Mg2HgC3N6 (C2/m)

This crystal was modelled from CdCN2 (R-3m) by replacing 33.3% of the Cd by Hg in an ordered pattern, then replacing Cd by Mg.

The geometry is from r2SCAN (VASP, 520 eV cutoff) under symmetry constraints. Values from the hybrid HSE06 (VASP) and PBEsol (VASP) follow a separate relaxation.

Computing times, on virtual CPUs of a shared Intel Xeon server
Method | k-points | One run
r2SCAN (VASP) | 5×5×5 | not given
r2SCAN (GPAW) | 5×5×5 | 4.6 min on 8 CPUs
PBEsol (VASP) | 5×5×5 | not given
GLLB-SC (GPAW) | 5×5×5 | 3.3 min on 2 CPUs
mTASK (VASP) | 5×5×5 | not given
HSE06 (VASP) | 3×3×3 | not given
DD-r2SCANH (VASP) | 3×3×3 | not given
One run is the wall time to compute the 12-atom cell from scratch, at fixed geometry with those k-points, plus any analysis of its bands, orbitals and charges, which differs between methods. One run of DD-r2SCANH (VASP) leaves out the run for its permittivity. Semilocal runs correct the energies, forces and stresses of HSE06 (VASP) for a coarse k-mesh, and a single run's time leaves them out.

Spin-orbit coupling is left out of the properties listed below, though the crystal holds Hg. The formation energy's elemental references include diamond-cubic C. The HSE06 k-mesh is coarse, which can put its gap about 0.05 eV off.

data_Mg2HgC3N6
_symmetry_space_group_name_H-M 'C2/m'
_symmetry_Int_Tables_number 12
_cell_length_a 5.857
_cell_length_b 10.16
_cell_length_c 5.137
_cell_angle_alpha 90
_cell_angle_beta 111.45
_cell_angle_gamma 90
loop_
_atom_site_label
_atom_site_fract_x
_atom_site_fract_y
_atom_site_fract_z
C1 0 0.5 0.5
C2 0 0.1797 0.5
N1 0.4421 0 0.2448
N2 0.3948 0.318 0.2447
Hg1 0 0 0
Mg1 0 0.3338 0

Property | r2SCAN | HSE06 | PBEsol
Band gap (eV) | 1.80 | 2.67 | 1.47
Formation energy (eV/atom) | −0.391 | −0.270 | −0.304
Volume per atom (Å³) | 11.85 | 11.91 | 11.79
Bulk modulus (GPa) | n/a | n/a | 97
Shear modulus (GPa) | n/a | n/a | 26
Debye temperature from elasticity (K) | n/a | n/a | 360

In r2SCAN the gap is indirect; the valence edge is mainly N p. In GPAW, r2SCAN gives a band gap of 1.95 eV. The hybrid DD-r2SCANH in the program VASP disagrees on the band gap, giving 3.35 eV.

At 0 K, PBEsol finds no imaginary vibration at the zone centre.